Relaxed structures: In3GaP3As

In In3GaP3As, every Ga atom was replaced by B or Al. Each began in the structure of In3GaP3As, and the atoms and the lattice relaxed within its symmetry.

In3GaP3As (Amm2), relaxed in r2SCAN (our DFT code):
{"group": "Amm2", "cell": {"a": 4.136, "b": 8.256, "c": 11.703}, "sites": [["As", "2b", 0.5, 0, 0.3849], ["Ga", "2a", 0, 0, 0.5044], ["In", "2a", 0, 0, 0.0001], ["In", "4e", 0.5, 0.2462, 0.7478], ["P", "2b", 0.5, 0, 0.8756], ["P", "4d", 0, 0.2395, 0.6197]]}

In3GaP3As (Amm2), relaxed in optB86b-vdW (VASP):
{"group": "Amm2", "cell": {"a": 4.152, "b": 8.283, "c": 11.74}, "sites": [["As", "2b", 0.5, 0, 0.3849], ["Ga", "2a", 0, 0, 0.5047], ["In", "2a", 0, 0, 0.0001], ["In", "4e", 0.5, 0.2462, 0.7476], ["P", "2b", 0.5, 0, 0.8756], ["P", "4d", 0, 0.2396, 0.6197]]}

In3GaP3As (Amm2), relaxed in OFR2 (VASP):
{"group": "Amm2", "cell": {"a": 4.12, "b": 8.222, "c": 11.652}, "sites": [["As", "2b", 0.5, 0, 0.385], ["Ga", "2a", 0, 0, 0.5042], ["In", "2a", 0, 0, 0.0003], ["In", "4e", 0.5, 0.2464, 0.7478], ["P", "2b", 0.5, 0, 0.8757], ["P", "4d", 0, 0.2393, 0.6196]]}

In3GaP3As (Amm2), relaxed in LDA (CP2K):
{"group": "Amm2", "cell": {"a": 4.094, "b": 8.17, "c": 11.575}, "sites": [["As", "2b", 0.5, 0, 0.3848], ["Ga", "2a", 0, 0, 0.5044], ["In", "2a", 0, 0, 0.0003], ["In", "4e", 0.5, 0.2464, 0.7477], ["P", "2b", 0.5, 0, 0.8756], ["P", "4d", 0, 0.2395, 0.6197]]}

In3BP3As (Amm2), relaxed in PBEsol (our DFT code):
{"group": "Amm2", "cell": {"a": 3.968, "b": 7.893, "c": 11.311}, "sites": [["As", "2b", 0.5, 0, 0.4022], ["B", "2a", 0, 0, 0.5091], ["In", "2a", 0, 0, 0.0039], ["In", "4e", 0.5, 0.2471, 0.746], ["P", "2b", 0.5, 0, 0.8772], ["P", "4d", 0, 0.2122, 0.6078]]}

In3BP3As (Amm2), relaxed in optB86b-vdW (VASP):
{"group": "Amm2", "cell": {"a": 4.002, "b": 7.947, "c": 11.402}, "sites": [["As", "2b", 0.5, 0, 0.4022], ["B", "2a", 0, 0, 0.5102], ["In", "2a", 0, 0, 0.0031], ["In", "4e", 0.5, 0.2473, 0.7459], ["P", "2b", 0.5, 0, 0.8769], ["P", "4d", 0, 0.2123, 0.6079]]}

In3BP3As (Amm2), relaxed in OFR2 (VASP):
{"group": "Amm2", "cell": {"a": 3.979, "b": 7.907, "c": 11.334}, "sites": [["As", "2b", 0.5, 0, 0.401], ["B", "2a", 0, 0, 0.5092], ["In", "2a", 0, 0, 0.0034], ["In", "4e", 0.5, 0.247, 0.7462], ["P", "2b", 0.5, 0, 0.8772], ["P", "4d", 0, 0.2134, 0.6084]]}

In3BP3As (Amm2), relaxed in LDA (CP2K):
{"group": "Amm2", "cell": {"a": 3.945, "b": 7.846, "c": 11.234}, "sites": [["As", "2b", 0.5, 0, 0.4019], ["B", "2a", 0, 0, 0.5092], ["In", "2a", 0, 0, 0.0039], ["In", "4e", 0.5, 0.2472, 0.746], ["P", "2b", 0.5, 0, 0.8772], ["P", "4d", 0, 0.2123, 0.6079]]}

In3AlP3As (Amm2), relaxed in r2SCAN (our DFT code):
{"group": "Amm2", "cell": {"a": 4.14, "b": 8.256, "c": 11.692}, "sites": [["Al", "2a", 0, 0, 0.5042], ["As", "2b", 0.5, 0, 0.3857], ["In", "2a", 0, 0, 0.0001], ["In", "4e", 0.5, 0.247, 0.7478], ["P", "2b", 0.5, 0, 0.8754], ["P", "4d", 0, 0.2394, 0.6195]]}

In3AlP3As (Amm2), relaxed in LDA (CP2K):
{"group": "Amm2", "cell": {"a": 4.099, "b": 8.171, "c": 11.561}, "sites": [["Al", "2a", 0, 0, 0.504], ["As", "2b", 0.5, 0, 0.3856], ["In", "2a", 0, 0, 0.0003], ["In", "4e", 0.5, 0.247, 0.7477], ["P", "2b", 0.5, 0, 0.8754], ["P", "4d", 0, 0.2395, 0.6196]]}
